Relaxed structures: Zr2Pd4ZnAl

In Zr2Pd4ZnAl, one Pd atom in 16 (next to 4 Pd, 3 Zn and 4 Zr) was replaced by Fe, Co or In. All runs used one cell of 32 atoms, in which the atoms and the lattice relaxed.

Zr2Pd4ZnAl (P-3m1), relaxed in PBEsol:
{"group": "P-3m1", "cell": {"a": 4.264, "c": 8.474}, "sites": [["Al", "1b", 0, 0, 0.5], ["Pd", "2d", "1/3", "2/3", 0.5854], ["Pd", "2d", "1/3", "2/3", 0.9128], ["Zn", "1a", 0, 0, 0], ["Zr", "2d", "1/3", "2/3", 0.2478]]}

Zr2Pd4ZnAl (P-3m1), relaxed in r2SCAN+rVV10:
{"group": "P-3m1", "cell": {"a": 4.269, "c": 8.536}, "sites": [["Al", "1b", 0, 0, 0.5], ["Pd", "2d", "1/3", "2/3", 0.5859], ["Pd", "2d", "1/3", "2/3", 0.9128], ["Zn", "1a", 0, 0, 0], ["Zr", "2d", "1/3", "2/3", 0.2486]]}

Zr2Pd4ZnAl (P-3m1), relaxed in HSE06:
{"group": "P-3m1", "cell": {"a": 4.287, "c": 8.549}, "sites": [["Al", "1b", 0, 0, 0.5], ["Pd", "2d", "1/3", "2/3", 0.5848], ["Pd", "2d", "1/3", "2/3", 0.9122], ["Zn", "1a", 0, 0, 0], ["Zr", "2d", "1/3", "2/3", 0.2502]]}

Fe substituting for Pd (next to 4 Pd, 3 Zn and 4 Zr) in Zr2Pd4ZnAl (P-3m1), 1 in 16, relaxed in r2SCAN:
{"group": "P3m1", "cell": {"a": 8.523, "c": 8.577}, "sites": [["Al", "1c", "2/3", "1/3", 0.4929], ["Al", "3d", 0.1672, 0.3344, 0.499], ["Fe", "1a", 0, 0, 0.0911], ["Pd", "1a", 0, 0, 0.4213], ["Pd", "1b", "1/3", "2/3", 0.5857], ["Pd", "1b", "1/3", "2/3", 0.9118], ["Pd", "3d", 0.0008, 0.5004, 0.4124], ["Pd", "3d", 0.3317, 0.1658, 0.9099], ["Pd", "3d", 0.3347, 0.1674, 0.5845], ["Pd", "3d", 0.5002, 0.0005, 0.0863], ["Zn", "1c", "2/3", "1/3", 0.9971], ["Zn", "3d", 0.1626, 0.3252, 0.0129], ["Zr", "1a", 0, 0, 0.7636], ["Zr", "1b", "1/3", "2/3", 0.2458], ["Zr", "3d", 0.3123, 0.1561, 0.24], ["Zr", "3d", 0.5001, 0.0002, 0.7517]]}

Fe substituting for Pd (next to 4 Pd, 3 Zn and 4 Zr) in Zr2Pd4ZnAl (P-3m1), 1 in 16, relaxed in PBEsol:
{"group": "P3m1", "cell": {"a": 8.488, "c": 8.477}, "sites": [["Al", "1b", "1/3", "2/3", 0.5089], ["Al", "3d", 0.3323, 0.1661, 0.5002], ["Fe", "1c", "2/3", "1/3", 0.9106], ["Pd", "1a", 0, 0, 0.0879], ["Pd", "1a", 0, 0, 0.4144], ["Pd", "1c", "2/3", "1/3", 0.5796], ["Pd", "3d", 0.0013, 0.5007, 0.4157], ["Pd", "3d", 0.1662, 0.3325, 0.5873], ["Pd", "3d", 0.1669, 0.3338, 0.9136], ["Pd", "3d", 0.5007, 0.0014, 0.0895], ["Zn", "1b", "1/3", "2/3", 0.0016], ["Zn", "3d", 0.3405, 0.1703, 0.9885], ["Zr", "1a", 0, 0, 0.7545], ["Zr", "1c", "2/3", "1/3", 0.2362], ["Zr", "3d", 0.167, 0.334, 0.2477], ["Zr", "3d", 0.5101, 0.0202, 0.7597]]}

Fe substituting for Pd (next to 4 Pd, 3 Zn and 4 Zr) in Zr2Pd4ZnAl (P-3m1), 1 in 16, relaxed in r2SCAN+rVV10:
{"group": "P3m1", "cell": {"a": 8.495, "c": 8.546}, "sites": [["Al", "1c", "2/3", "1/3", 0.5074], ["Al", "3d", 0.1672, 0.3344, 0.5009], ["Fe", "1a", 0, 0, 0.9094], ["Pd", "1a", 0, 0, 0.5791], ["Pd", "1b", "1/3", "2/3", 0.088], ["Pd", "1b", "1/3", "2/3", 0.4142], ["Pd", "3d", 0.0007, 0.5003, 0.5877], ["Pd", "3d", 0.3318, 0.1659, 0.0899], ["Pd", "3d", 0.3347, 0.1673, 0.4153], ["Pd", "3d", 0.5003, 0.0006, 0.9137], ["Zn", "1c", "2/3", "1/3", 0.0027], ["Zn", "3d", 0.1627, 0.3254, 0.9873], ["Zr", "1a", 0, 0, 0.2364], ["Zr", "1b", "1/3", "2/3", 0.7543], ["Zr", "3d", 0.3129, 0.1564, 0.7599], ["Zr", "3d", 0.5001, 0.0002, 0.2481]]}

Fe substituting for Pd (next to 4 Pd, 3 Zn and 4 Zr) in Zr2Pd4ZnAl (P-3m1), 1 in 16, relaxed in HSE06:
{"group": "P3m1", "cell": {"a": 8.533, "c": 8.556}, "sites": [["Al", "1a", 0, 0, 0.4931], ["Al", "3d", 0.5004, 0.0008, 0.4978], ["Fe", "1b", "1/3", "2/3", 0.094], ["Pd", "1b", "1/3", "2/3", 0.4236], ["Pd", "1c", "2/3", "1/3", 0.5837], ["Pd", "1c", "2/3", "1/3", 0.9103], ["Pd", "3d", 0.166, 0.332, 0.5837], ["Pd", "3d", 0.1677, 0.3353, 0.9097], ["Pd", "3d", 0.3328, 0.1664, 0.0861], ["Pd", "3d", 0.3338, 0.1669, 0.4133], ["Zn", "1a", 0, 0, 0.9967], ["Zn", "3d", 0.0085, 0.5043, 0.0144], ["Zr", "1b", "1/3", "2/3", 0.7649], ["Zr", "1c", "2/3", "1/3", 0.2469], ["Zr", "3d", 0.1776, 0.3552, 0.2406], ["Zr", "3d", 0.3331, 0.1666, 0.75]]}

Co substituting for Pd (next to 4 Pd, 3 Zn and 4 Zr) in Zr2Pd4ZnAl (P-3m1), 1 in 16, relaxed in r2SCAN:
{"group": "P3m1", "cell": {"a": 8.528, "c": 8.558}, "sites": [["Al", "1c", "2/3", "1/3", 0.4925], ["Al", "3d", 0.1671, 0.3342, 0.5001], ["Co", "1a", 0, 0, 0.0883], ["Pd", "1a", 0, 0, 0.4174], ["Pd", "1b", "1/3", "2/3", 0.5862], ["Pd", "1b", "1/3", "2/3", 0.9124], ["Pd", "3d", 0.0004, 0.5002, 0.4127], ["Pd", "3d", 0.331, 0.1655, 0.9114], ["Pd", "3d", 0.3341, 0.167, 0.5847], ["Pd", "3d", 0.5001, 0.0002, 0.0865], ["Zn", "1c", "2/3", "1/3", 0.9985], ["Zn", "3d", 0.1627, 0.3255, 0.0102], ["Zr", "1a", 0, 0, 0.7613], ["Zr", "1b", "1/3", "2/3", 0.2469], ["Zr", "3d", 0.3157, 0.1579, 0.2414], ["Zr", "3d", 0.5003, 0.0006, 0.7518]]}

Co substituting for Pd (next to 4 Pd, 3 Zn and 4 Zr) in Zr2Pd4ZnAl (P-3m1), 1 in 16, relaxed in PBEsol:
{"group": "P3m1", "cell": {"a": 8.492, "c": 8.462}, "sites": [["Al", "1c", "2/3", "1/3", 0.4916], ["Al", "3d", 0.1671, 0.3341, 0.5003], ["Co", "1a", 0, 0, 0.0875], ["Pd", "1a", 0, 0, 0.4165], ["Pd", "1b", "1/3", "2/3", 0.5859], ["Pd", "1b", "1/3", "2/3", 0.9127], ["Pd", "3d", 0.0004, 0.5002, 0.413], ["Pd", "3d", 0.3312, 0.1656, 0.9116], ["Pd", "3d", 0.334, 0.167, 0.5844], ["Pd", "3d", 0.5001, 0.0002, 0.0865], ["Zn", "1c", "2/3", "1/3", 0.9994], ["Zn", "3d", 0.1631, 0.3261, 0.0097], ["Zr", "1a", 0, 0, 0.7614], ["Zr", "1b", "1/3", "2/3", 0.2465], ["Zr", "3d", 0.3169, 0.1584, 0.2416], ["Zr", "3d", 0.5004, 0.0008, 0.7524]]}

Co substituting for Pd (next to 4 Pd, 3 Zn and 4 Zr) in Zr2Pd4ZnAl (P-3m1), 1 in 16, relaxed in r2SCAN+rVV10:
{"group": "P3m1", "cell": {"a": 8.5, "c": 8.529}, "sites": [["Al", "1b", "1/3", "2/3", 0.4924], ["Al", "3d", 0.3324, 0.1662, 0.5001], ["Co", "1c", "2/3", "1/3", 0.0879], ["Pd", "1a", 0, 0, 0.5862], ["Pd", "1a", 0, 0, 0.9126], ["Pd", "1c", "2/3", "1/3", 0.4171], ["Pd", "3d", 0.0007, 0.5004, 0.5848], ["Pd", "3d", 0.1665, 0.333, 0.4125], ["Pd", "3d", 0.1668, 0.3336, 0.0865], ["Pd", "3d", 0.5012, 0.0023, 0.9114], ["Zn", "1b", "1/3", "2/3", 0.9986], ["Zn", "3d", 0.341, 0.1705, 0.0102], ["Zr", "1a", 0, 0, 0.2467], ["Zr", "1c", "2/3", "1/3", 0.7613], ["Zr", "3d", 0.167, 0.3339, 0.752], ["Zr", "3d", 0.5086, 0.0172, 0.2415]]}

Co substituting for Pd (next to 4 Pd, 3 Zn and 4 Zr) in Zr2Pd4ZnAl (P-3m1), 1 in 16, relaxed in HSE06:
{"group": "P3m1", "cell": {"a": 8.534, "c": 8.543}, "sites": [["Al", "1c", "2/3", "1/3", 0.4907], ["Al", "3d", 0.1672, 0.3345, 0.5], ["Co", "1a", 0, 0, 0.0902], ["Pd", "1a", 0, 0, 0.4202], ["Pd", "1b", "1/3", "2/3", 0.5849], ["Pd", "1b", "1/3", "2/3", 0.9111], ["Pd", "3d", 0.0005, 0.5002, 0.4134], ["Pd", "3d", 0.3306, 0.1653, 0.9112], ["Pd", "3d", 0.3343, 0.1671, 0.5839], ["Pd", "3d", 0.5001, 0.0001, 0.0866], ["Zn", "1c", "2/3", "1/3", 0.9994], ["Zn", "3d", 0.1628, 0.3256, 0.0104], ["Zr", "1a", 0, 0, 0.762], ["Zr", "1b", "1/3", "2/3", 0.2479], ["Zr", "3d", 0.3131, 0.1565, 0.2419], ["Zr", "3d", 0.5005, 0.001, 0.7505]]}

In substituting for Pd (next to 4 Pd, 3 Zn and 4 Zr) in Zr2Pd4ZnAl (P-3m1), 1 in 16, relaxed in r2SCAN:
{"group": "P3m1", "cell": {"a": 8.637, "c": 8.545}, "sites": [["Al", "1c", "2/3", "1/3", 0.5184], ["Al", "3d", 0.1649, 0.3299, 0.4963], ["In", "1a", 0, 0, 0.0939], ["Pd", "1a", 0, 0, 0.4066], ["Pd", "1b", "1/3", "2/3", 0.5831], ["Pd", "1b", "1/3", "2/3", 0.9106], ["Pd", "3d", 0.0007, 0.5004, 0.4186], ["Pd", "3d", 0.001, 0.5005, 0.0873], ["Pd", "3d", 0.3298, 0.1649, 0.9179], ["Pd", "3d", 0.3317, 0.1659, 0.5868], ["Zn", "1c", "2/3", "1/3", 0.9874], ["Zn", "3d", 0.1703, 0.3406, 0.9897], ["Zr", "1a", 0, 0, 0.7425], ["Zr", "1b", "1/3", "2/3", 0.2473], ["Zr", "3d", 0.0042, 0.5021, 0.7527], ["Zr", "3d", 0.3638, 0.1819, 0.2542]]}

In substituting for Pd (next to 4 Pd, 3 Zn and 4 Zr) in Zr2Pd4ZnAl (P-3m1), 1 in 16, relaxed in PBEsol:
{"group": "P3m1", "cell": {"a": 8.595, "c": 8.457}, "sites": [["Al", "1b", "1/3", "2/3", 0.4801], ["Al", "3d", 0.3366, 0.1683, 0.504], ["In", "1c", "2/3", "1/3", 0.9054], ["Pd", "1a", 0, 0, 0.0892], ["Pd", "1a", 0, 0, 0.4172], ["Pd", "1c", "2/3", "1/3", 0.5919], ["Pd", "3d", 0.1661, 0.3321, 0.9126], ["Pd", "3d", 0.1664, 0.3328, 0.5811], ["Pd", "3d", 0.5008, 0.0016, 0.4135], ["Pd", "3d", 0.5014, 0.0029, 0.0824], ["Zn", "1b", "1/3", "2/3", 0.0133], ["Zn", "3d", 0.3266, 0.1633, 0.011], ["Zr", "1a", 0, 0, 0.7534], ["Zr", "1c", "2/3", "1/3", 0.2563], ["Zr", "3d", 0.0303, 0.5152, 0.7466], ["Zr", "3d", 0.1645, 0.329, 0.2466]]}

In substituting for Pd (next to 4 Pd, 3 Zn and 4 Zr) in Zr2Pd4ZnAl (P-3m1), 1 in 16, relaxed in r2SCAN+rVV10:
{"group": "P3m1", "cell": {"a": 8.608, "c": 8.516}, "sites": [["Al", "1c", "2/3", "1/3", 0.5186], ["Al", "3d", 0.165, 0.33, 0.4961], ["In", "1a", 0, 0, 0.0937], ["Pd", "1a", 0, 0, 0.4065], ["Pd", "1b", "1/3", "2/3", 0.5833], ["Pd", "1b", "1/3", "2/3", 0.9108], ["Pd", "3d", 0.0007, 0.5003, 0.4185], ["Pd", "3d", 0.001, 0.5005, 0.0872], ["Pd", "3d", 0.3299, 0.1649, 0.9178], ["Pd", "3d", 0.3317, 0.1658, 0.5869], ["Zn", "1c", "2/3", "1/3", 0.9872], ["Zn", "3d", 0.1702, 0.3404, 0.9901], ["Zr", "1a", 0, 0, 0.7428], ["Zr", "1b", "1/3", "2/3", 0.2472], ["Zr", "3d", 0.0042, 0.5021, 0.7528], ["Zr", "3d", 0.3634, 0.1817, 0.2539]]}

In substituting for Pd (next to 4 Pd, 3 Zn and 4 Zr) in Zr2Pd4ZnAl (P-3m1), 1 in 16, relaxed in HSE06:
{"group": "P3m1", "cell": {"a": 8.646, "c": 8.524}, "sites": [["Al", "1c", "2/3", "1/3", 0.5224], ["Al", "3d", 0.1646, 0.3291, 0.4949], ["In", "1a", 0, 0, 0.0947], ["Pd", "1a", 0, 0, 0.4078], ["Pd", "1b", "1/3", "2/3", 0.582], ["Pd", "1b", "1/3", "2/3", 0.9107], ["Pd", "3d", 0.0006, 0.5003, 0.4196], ["Pd", "3d", 0.0012, 0.5006, 0.0878], ["Pd", "3d", 0.3296, 0.1648, 0.918], ["Pd", "3d", 0.332, 0.166, 0.5859], ["Zn", "1c", "2/3", "1/3", 0.9833], ["Zn", "3d", 0.1701, 0.3401, 0.9905], ["Zr", "1a", 0, 0, 0.7422], ["Zr", "1b", "1/3", "2/3", 0.2481], ["Zr", "3d", 0.0064, 0.5032, 0.7517], ["Zr", "3d", 0.3659, 0.183, 0.2545]]}
